Relaxed structures: AgInSSe

In AgInSSe, one In atom in 8 was replaced by Ge, Zr or Hg. All runs used one cell of 32 atoms, in which the atoms and the lattice relaxed.

Ge substituting for In in AgInSSe (I212121), 1 in 8, relaxed in r2SCAN:
32
Lattice="5.9168 -6.0862 0 5.9206 6.0899 0 -5.9187 -0.0019 11.5777" pbc="T T T"
S 7.418 -3.227 0.069
S 4.419 0.186 0.069
Ag 5.918 -1.52 1.212
Ag 5.92 4.568 1.261
Ge 2.96 1.523 1.422
In 8.879 1.525 1.442
Se 1.509 0.01 2.824
Se 4.41 3.036 2.824
Se 4.469 -3.046 2.893
Se 7.367 0.006 2.893
In 2.952 -1.535 4.35
In 2.968 4.581 4.35
Ag 0.072 1.503 4.497
Ag 5.848 1.543 4.497
S 1.449 -2.939 5.769
S -1.45 -0.105 5.769
S 4.424 -0.123 5.791
S 1.496 3.169 5.791
Ag 2.958 -4.565 7
Ag 2.96 1.523 7.074
In 0 -1.522 7.228
In 5.918 -1.52 7.226
Se -1.512 -3.017 8.711
Se 4.409 -3.047 8.681
Se -4.41 0.003 8.681
Se 1.511 -0.027 8.711
In -0.006 -4.572 10.14
In 0.005 1.528 10.14
Ag 2.94 -1.574 10.387
Ag -2.941 -1.47 10.387
S 4.43 0.117 11.576
S 1.49 2.929 11.576

Ge substituting for In in AgInSSe (I212121), 1 in 8, relaxed in PBEsol:
32
Lattice="5.8505 -5.9725 0 5.8488 5.9707 0 -5.8497 0.0009 11.5888" pbc="T T T"
S 7.323 -3.117 0.07
S 4.377 0.129 0.07
Ag 5.85 -1.494 1.239
Ag 5.849 4.478 1.272
Ge 2.925 1.492 1.41
In 8.774 1.492 1.439
Se 1.462 0.015 2.826
Se 4.387 2.97 2.826
Se 4.453 -2.991 2.9
Se 7.247 0.004 2.9
In 2.918 -1.505 4.361
In 2.932 4.49 4.361
Ag 0.072 1.477 4.487
Ag 5.777 1.508 4.487
S 1.429 -2.929 5.772
S -1.428 -0.057 5.772
S 4.371 -0.076 5.801
S 1.478 3.061 5.801
Ag 2.925 -4.479 7.011
Ag 2.925 1.492 7.097
In 0 -1.493 7.232
In 5.85 -1.494 7.231
Se 4.324 -2.998 8.687
Se -4.324 0.013 8.687
Se 1.537 -0.035 8.721
Se 4.312 3.019 8.721
In -0.011 -4.48 10.151
In 0.011 1.494 10.151
Ag 2.913 -1.558 10.383
Ag -2.912 -1.428 10.383
S 4.377 0.067 11.587
S 1.473 2.918 11.587

Zr substituting for In in AgInSSe (I212121), 1 in 8, relaxed in r2SCAN:
32
Lattice="5.9449 -6.0663 0 5.9463 6.0677 0 -5.9456 -0.0007 11.7322" pbc="T T T"
S 7.387 -3.212 0.023
S 10.378 0.092 0.01
S 4.504 0.18 0.023
S 7.459 2.944 0.01
Ag 5.945 -1.516 1.319
Ag 5.946 4.551 1.267
Zr 2.973 1.517 1.374
In 8.919 1.518 1.458
Se 4.489 -3.049 2.935
Se 1.547 0.01 2.883
Se 7.402 0.017 2.935
Se 4.399 3.024 2.883
In 2.984 -1.557 4.452
In 2.962 4.591 4.452
Ag 0.049 1.512 4.579
Ag 5.897 1.522 4.579
S 1.447 -2.945 5.855
S -1.448 -0.089 5.855
S 4.445 -0.11 5.874
S 1.501 3.145 5.874
Ag 2.972 -4.55 7.119
Ag 2.973 1.517 7.166
In 0 -1.517 7.322
In 5.945 -1.516 7.31
Se 1.49 -6.041 8.793
Se -1.56 -2.969 8.824
Se 1.56 -0.064 8.824
Se -1.491 3.008 8.793
In -0.097 -4.579 10.226
In 0.096 1.545 10.226
Ag 2.986 -1.615 10.504
Ag -2.987 -1.419 10.504

Zr substituting for In in AgInSSe (I212121), 1 in 8, relaxed in PBEsol:
32
Lattice="5.8819 -5.9472 0 5.8831 5.9484 0 -5.8825 -0.0006 11.7054" pbc="T T T"
S 7.282 -3.119 0.027
S 10.26 0.037 0.011
S 4.482 0.146 0.027
S 7.387 2.939 0.011
Ag 5.882 -1.486 1.322
Zr 2.941 1.487 1.344
Ag 5.883 4.461 1.288
In 8.824 1.488 1.453
Se 4.475 -2.987 2.931
Se 1.504 0.02 2.865
Se 7.289 0.014 2.931
Se 4.378 2.954 2.865
In 2.954 -1.515 4.446
In 2.929 4.49 4.446
Ag 0.047 1.476 4.546
Ag 5.836 1.499 4.546
S 1.432 -2.927 5.837
S -1.433 -0.047 5.837
S 4.398 -0.052 5.862
S 1.484 3.026 5.862
Ag 2.941 -4.461 7.105
Ag 2.941 1.487 7.181
In 0 -1.487 7.303
In 5.882 -1.486 7.284
Se 4.373 -3.004 8.769
Se 1.593 -0.083 8.813
Se -4.373 0.03 8.769
Se 4.29 3.058 8.813
In -0.115 -4.496 10.198
In 0.114 1.522 10.198
Ag 2.951 -1.621 10.493
Ag -2.951 -1.353 10.493

Hg substituting for In in AgInSSe (I212121), 1 in 8, relaxed in r2SCAN:
32
Lattice="5.9034 -6.0548 0 5.8738 6.0255 0 -5.8886 0.0147 11.7824" pbc="T T T"
S 10.321 0.08 0.019
S 7.337 2.896 0.019
Ag 5.892 -1.525 1.26
Hg 2.941 1.503 1.398
Ag 5.877 4.515 1.39
In 8.829 1.488 1.454
Se 4.448 -3.029 2.95
Se 7.337 -0.021 2.95
Se 1.429 0.003 2.989
Se 4.453 3.002 2.989
In 2.919 -1.529 4.424
In 2.962 4.534 4.424
Ag -0.013 1.488 4.615
Ag 5.894 1.517 4.615
S 1.496 -2.926 5.937
S -1.488 -0.094 5.937
S 4.431 -0.142 5.866
S 1.45 3.147 5.866
Ag 2.941 1.503 7.079
Ag 2.955 -4.537 7.238
In 5.892 -1.525 7.349
In 0.004 -1.51 7.361
Se 1.515 0.033 8.794
Se 4.366 2.973 8.794
Se -4.41 0.003 8.865
Se -1.486 3.032 8.865
In 0.011 -4.497 10.338
In -0.003 1.477 10.338
Ag -2.93 -1.542 10.467
Ag 2.938 -1.478 10.467
S 1.457 -3.068 11.73
S -1.449 0.048 11.73

Hg substituting for In in AgInSSe (I212121), 1 in 8, relaxed in PBEsol:
32
Lattice="5.834 -5.9501 0 5.8055 5.9221 0 -5.8197 0.014 11.7669" pbc="T T T"
S 10.201 0.036 0.018
S 7.251 2.891 0.018
Ag 5.823 -1.498 1.27
Hg 2.906 1.477 1.401
In 8.726 1.463 1.45
Ag 5.809 4.438 1.378
Se 4.433 -2.974 2.945
Se 7.213 -0.022 2.945
Se 1.38 0.012 2.974
Se 4.433 2.942 2.974
In 2.882 -1.496 4.417
In 2.93 4.45 4.417
Ag -0.021 1.462 4.599
Ag 5.834 1.492 4.599
S 1.481 -2.917 5.927
S -1.474 -0.051 5.927
S 4.379 -0.091 5.856
S 1.433 3.045 5.856
Ag 2.906 1.477 7.089
Ag 2.921 -4.459 7.238
In 0.004 -1.484 7.346
In 5.823 -1.498 7.333
Se 1.528 0.034 8.788
Se 4.284 2.92 8.788
Se 4.327 -2.967 8.855
Se -4.32 -0.001 8.855
In 0.018 -4.419 10.333
In -0.011 1.451 10.333
Ag -2.893 -1.521 10.444
Ag 2.901 -1.447 10.444
S 1.453 -2.981 11.728
S -1.445 0.013 11.728
